Relaxed structures: SnSiGe2

In strained SnSiGe2, one Sn atom in 7 was replaced by Al or Bi. All runs used one cell of 28 atoms, in which the atoms and the lattice normal to the strained plane relaxed.

SnSiGe2 (R3m), under +3% of biaxial strain in the (0001) plane ({111} on the underlying cubic axes), relaxed in PBE (Quantum ESPRESSO):
{"group": "R3m", "cell": {"a": 4.298, "c": 20.321}, "sites": [["Ge", "3a", 0, 0, 0.3682], ["Ge", "3a", 0, 0, 0.8808], ["Si", "3a", 0, 0, 0.0001], ["Sn", "3a", 0, 0, 0.5009]]}

Al substituting for Sn in SnSiGe2 (R3m), under +3% of biaxial strain in the (0001) plane ({111} on the underlying cubic axes), 1 in 7, relaxed in PBE (Quantum ESPRESSO):
{"group": "R3", "cell": {"a": 11.371, "c": 20.194}, "sites": [["Al", "3a", 0, 0, 0.0716], ["Ge", "3a", 0, 0, 0.1976], ["Ge", "3a", 0, 0, 0.6907], ["Ge", "9b", 0.0475, 0.2381, 0.8701], ["Ge", "9b", 0.0481, 0.2384, 0.3574], ["Ge", "9b", 0.1424, 0.7146, 0.2036], ["Ge", "9b", 0.1535, 0.7111, 0.6925], ["Si", "3a", 0, 0, 0.5708], ["Si", "9b", 0.0468, 0.2355, 0.2372], ["Si", "9b", 0.1429, 0.714, 0.5725], ["Sn", "9b", 0.0518, 0.2414, 0.7364], ["Sn", "9b", 0.1402, 0.7152, 0.07]]}

Bi substituting for Sn in SnSiGe2 (R3m), under +3% of biaxial strain in the (0001) plane ({111} on the underlying cubic axes), 1 in 7, relaxed in PBE (Quantum ESPRESSO):
{"group": "R3", "cell": {"a": 11.371, "c": 20.365}, "sites": [["Bi", "3a", 0, 0, 0.0706], ["Ge", "3a", 0, 0, 0.2094], ["Ge", "3a", 0, 0, 0.6901], ["Ge", "9b", 0.0478, 0.2383, 0.8706], ["Ge", "9b", 0.0479, 0.238, 0.3566], ["Ge", "9b", 0.1353, 0.7163, 0.6885], ["Ge", "9b", 0.143, 0.7136, 0.2041], ["Si", "3a", 0, 0, 0.571], ["Si", "9b", 0.0486, 0.2403, 0.2376], ["Si", "9b", 0.1432, 0.7144, 0.5695], ["Sn", "9b", 0.0448, 0.2362, 0.738], ["Sn", "9b", 0.145, 0.7143, 0.0714]]}
